Computed properties of MgTiCu2 (P4/mmm)

The starting structure is that of ScPt (Pm-3m), with Sc replaced by equal parts of Mg and Ti and Pt replaced by Cu in one ordered arrangement.

The geometry is from PBE (VASP, 500 eV cutoff) under symmetry constraints. Values from the machine-learned potential PET-OMat-S follow a separate relaxation.

Computing times, on virtual CPUs of a shared server
Method | k-points | One run
PBE (VASP) | 13×13×6 | 2.2 min on 2 CPUs
PET-OMat-S | n/a | under 1 s on 1 CPU
One run is the wall time to compute the 4-atom cell from scratch, at fixed geometry with those k-points, plus any analysis of its bands, orbitals and charges, which differs between methods.

The density of states is a broadened average over interpolated bands, and can be 20% or more from the value at the Fermi level itself. The spins were started parallel, and another order may lie lower.

The crystal is tetragonal (P4/mmm). Its primitive cell in POSCAR format:
MgTiCu2
1.0
3.1044 0 0
0 3.1044 0
0 0 6.3325
Mg Ti Cu
1 1 2
Direct
0.5 0.5 0.5
0.5 0.5 0
0 0 0.7713
0 0 0.2287

At 0 K, PBE finds no imaginary vibration at the zone centre.

Property | PBE | PET-OMat-S
Formation energy (eV/atom) | −0.087 | −0.092
Bulk modulus (GPa) | 89 | 87
Density of states within 0.4 eV of E_F (states/eV per atom) | 0.70 | n/a
Shear modulus (GPa) | 38 | 40

The force field EAM has no result, as it relaxes the crystal to another structure.